Relaxed structures: CrGeTe2

Films of CrGeTe2 with (001) faces were cut to different thicknesses. Each has the bulk's composition, and bare surfaces. Indices refer to the conventional cell of the ordered crystal (Pnnm). The in-plane lattice was held at the bulk's, and all atoms relaxed.

The (001) surface of CrGeTe2 (Pnnm), 4.0 Å film, spin-polarized, relaxed in PBEsol (VASP):
8
Lattice="6.695 0 0 0 7.1754 0 0 0 15.02" pbc="T T F"
Te 3.001 3.938 6.479
Te 0.347 6.825 6.479
Ge 5.021 1.794 6.636
Cr 1.674 1.794 7.473
Cr 5.021 5.382 7.547
Ge 1.674 5.382 8.384
Te 3.694 0.35 8.541
Te 6.348 3.237 8.541

The (001) surface of CrGeTe2 (Pnnm), 6.1 Å film, spin-polarized, relaxed in PBEsol (VASP):
12
Lattice="6.695 0 0 0 7.1754 0 0 0 17.0401" pbc="T T F"
Ge 5.021 1.794 6.469
Te 3.271 4.034 6.551
Te 0.077 6.729 6.551
Cr 1.674 1.794 6.955
Te 3.518 0.497 8.52
Te 6.524 3.091 8.52
Ge 1.674 5.382 8.52
Cr 5.021 5.382 8.52
Cr 1.674 1.794 10.085
Te 3.271 4.034 10.489
Te 0.077 6.729 10.489
Ge 5.021 1.794 10.571

The (001) surface of CrGeTe2 (Pnnm), 8.1 Å film, spin-polarized, relaxed in PBEsol (VASP):
16
Lattice="6.695 0 0 0 7.1754 0 0 0 19.0601" pbc="T T F"
Te 3.049 3.942 6.343
Te 0.298 6.821 6.343
Ge 5.021 1.794 6.527
Cr 1.674 1.794 7.273
Cr 5.021 5.382 7.557
Ge 1.674 5.382 8.284
Te 3.627 0.363 8.439
Te 6.415 3.225 8.439
Te 3.068 3.95 10.621
Te 0.28 6.813 10.621
Ge 5.021 1.794 10.776
Cr 1.674 1.794 11.503
Cr 5.021 5.382 11.788
Ge 1.674 5.382 12.533
Te 3.646 0.355 12.717
Te 6.397 3.233 12.717
